Crystal record: TbInS2 (R-3m)

This crystal was modelled from TbTlS2 (R-3m) by replacing Tl by In.

PBEsol: plane-wave DFT (VASP), gave the structure
MACE-MPA-0: machine-learned potential, relaxed for itself
WC: all-electron DFT with the Wu-Cohen GGA (FLEUR), at the PBEsol geometry

Computing times, on virtual CPUs of a shared Intel Xeon server
Method | k-points | One run
PBEsol (VASP) | 11×11×11 | not given
WC (FLEUR) | 11×11×11 | 7.5 min on 6 CPUs
HSE06 (VASP) | 6×6×6 | not given
MACE-MPA-0 | n/a | under 1 s on 1 CPU
One run is the wall time to compute the 4-atom cell from scratch, at fixed geometry with those k-points, plus any analysis of its bands, orbitals and charges, which differs between methods.

The formation energy's elemental references include the S8 molecule. PBEsol: Without U the 4f levels lie too near the Fermi level. WC: The open 4f shell is treated as ordinary bands, which puts it at or too near the Fermi level, so gaps aren't realistic. The Fermi velocity is from interpolated bands, which at times puts it 10 to 20% too low. The density of states is a broadened average over interpolated bands, and can be 20% or more from the value at the Fermi level itself. The spins were started parallel, and another order may lie lower.

Trigonal, R-3m (No. 166, hexagonal axes), with a = 3.925 Å, c = 22.037 Å
S 6c (0, 0, 0.2354)
Tb 3b (0, 0, 1/2)
In 3a (0, 0, 0)

At 0 K, MACE-MPA-0 finds no imaginary vibration in a supercell of 16 atoms.

Formation energy (eV/atom): PBEsol gives −1.396, MACE-MPA-0 gives −1.412
Spin moment per atom (μB): PBEsol gives 1.50, WC gives 1.49
Volume per atom (Å³): PBEsol gives 24.50, MACE-MPA-0 gives 26.51
Bulk modulus (GPa): MACE-MPA-0 gives 35
Density of states at E_F (states/eV per atom): PBEsol gives 1.48, WC gives 2.04
Mean Fermi velocity (10⁵ m/s): PBEsol gives 0.4, WC gives 0.4

It has no band gap in PBEsol, and the states at the Fermi level are mainly Tb f.